Relaxed structures: Au3Ag2Sn

Biaxial strain was applied to Au3Ag2Sn in the (001) plane. Positive strain is tensile. Indices refer to the conventional cell of the ordered crystal (C2/m). The atoms and the rest of the lattice relaxed, so that the only stress is the imposed one.

Au3Ag2Sn (C2/m), unstable to distortion according to a learned potential, relaxed in PBEsol (VASP):
{"group": "C2/m", "cell": {"a": 8.994, "b": 4.873, "c": 5.739, "beta": 121.42}, "sites": [["Ag", "4i", 0.1638, 0.5, 0.5062], ["Au", "2c", 0, 0, 0.5], ["Au", "4i", 0.1697, 0.5, 0.0155], ["Sn", "2a", 0, 0, 0]]}

Au3Ag2Sn (C2/m), -2.4% biaxial strain in the (001) plane, relaxed in PBEsol (VASP):
{"group": "C2/m", "cell": {"a": 8.778, "b": 4.756, "c": 5.789, "beta": 120.01}, "sites": [["Ag", "4i", 0.1658, 0.5, 0.5071], ["Au", "2c", 0, 0, 0.5], ["Au", "4i", 0.1704, 0.5, 0.0165], ["Sn", "2a", 0, 0, 0]]}

Au3Ag2Sn (C2/m), -1.2% biaxial strain in the (001) plane, relaxed in PBEsol (VASP):
{"group": "C2/m", "cell": {"a": 8.887, "b": 4.815, "c": 5.763, "beta": 120.83}, "sites": [["Ag", "4i", 0.1648, 0.5, 0.5064], ["Au", "2c", 0, 0, 0.5], ["Au", "4i", 0.1698, 0.5, 0.0153], ["Sn", "2a", 0, 0, 0]]}

Au3Ag2Sn (C2/m), +1.2% biaxial strain in the (001) plane, relaxed in PBEsol (VASP):
{"group": "C2/m", "cell": {"a": 9.103, "b": 4.931, "c": 5.712, "beta": 121.96}, "sites": [["Ag", "4i", 0.1626, 0.5, 0.5064], ["Au", "2c", 0, 0, 0.5], ["Au", "4i", 0.1695, 0.5, 0.0164], ["Sn", "2a", 0, 0, 0]]}

Au3Ag2Sn (C2/m), +2.4% biaxial strain in the (001) plane, relaxed in PBEsol (VASP):
{"group": "C2/m", "cell": {"a": 9.21, "b": 4.99, "c": 5.671, "beta": 122.37}, "sites": [["Ag", "4i", 0.1614, 0.5, 0.5068], ["Au", "2c", 0, 0, 0.5], ["Au", "4i", 0.169, 0.5, 0.0173], ["Sn", "2a", 0, 0, 0]]}

Au3Ag2Sn (C2/m), +2.4% biaxial strain in the (001) plane, other dimensions held, relaxed in PBEsol (VASP):
{"group": "C2/m", "cell": {"a": 9.21, "b": 4.99, "c": 5.776, "beta": 122.01}, "sites": [["Ag", "4i", 0.1611, 0.5, 0.5063], ["Au", "2c", 0, 0, 0.5], ["Au", "4i", 0.1704, 0.5, 0.0197], ["Sn", "2a", 0, 0, 0]]}
